Orthorhombic Sn3Ge3S2Se2Te2 from first principles

Sn3Ge3S2Se2Te2 was built from Ge3SSeTe (Imm2; itself made from GeSe by substitution) by making a 2 + 2 superlattice of Ge and Sn (100) planes (on the ordered crystal's own axes).

Method
We optimised the atoms and lattice with plane-wave r2SCAN, keeping the symmetry. For comparison we relaxed it with PBEsol and the machine-learned potential PET-OMat-S.

Computing times, on virtual CPUs of a shared Intel Xeon server
Method | k-points | One run
r2SCAN | 3×3×2 | 3 min on 12 CPUs
PBEsol | 3×3×2 | 3.2 min on 6 CPUs
HSE06 | 3×3×2 | 9.8 min on 16 CPUs
PET-OMat-S | n/a | under 1 s on 1 CPU
One run is the wall time to compute the 24-atom cell from scratch, at fixed geometry with those k-points, plus any analysis of its bands, orbitals and charges, which differs between methods. Semilocal runs correct the energies, forces and stresses of HSE06 for a coarse k-mesh, and a single run's time leaves them out.

A machine-learned potential finds that this structure, once disturbed, distorts and gains at least 24 meV per atom. The formation energy's elemental references include the S8 molecule.

Structure
data_Sn3Ge3S2Se2Te2
_symmetry_space_group_name_H-M 'Pmn21'
_symmetry_Int_Tables_number 31
_cell_length_a 5.913
_cell_length_b 8.197
_cell_length_c 13.211
_cell_angle_alpha 90
_cell_angle_beta 90
_cell_angle_gamma 90
loop_
_atom_site_label
_atom_site_fract_x
_atom_site_fract_y
_atom_site_fract_z
S1 0 0.3607 0.8521
S2 0 0.8883 0.8492
Sn1 0 0.6286 0.9798
Ge1 0 0.1214 0.9692
Sn2 0 0.6311 0.6714
Ge2 0 0.1203 0.6599
Sn3 0 0.6293 0.3203
Ge3 0 0.1198 0.3098
Se1 0 0.3632 0.1822
Se2 0 0.8851 0.1796
Te1 0 0.3662 0.5154
Te2 0 0.8839 0.5111

Ge has 2 S at 2.48 to 3.22, 2 Se at 2.58 to 3.44 and 2 Te at 2.76 to 3.38 Å.

Stability
At 0 K, PET-OMat-S finds it unstable, with imaginary vibration at the zone centre (down to 112i cm⁻¹).

Properties
Method | Formation energy (eV/atom) | Volume per atom (Å³)
r2SCAN | −0.211 | 26.68
PBEsol | −0.271 | 24.86
PET-OMat-S | −0.242 | 26.77

It has no band gap in r2SCAN.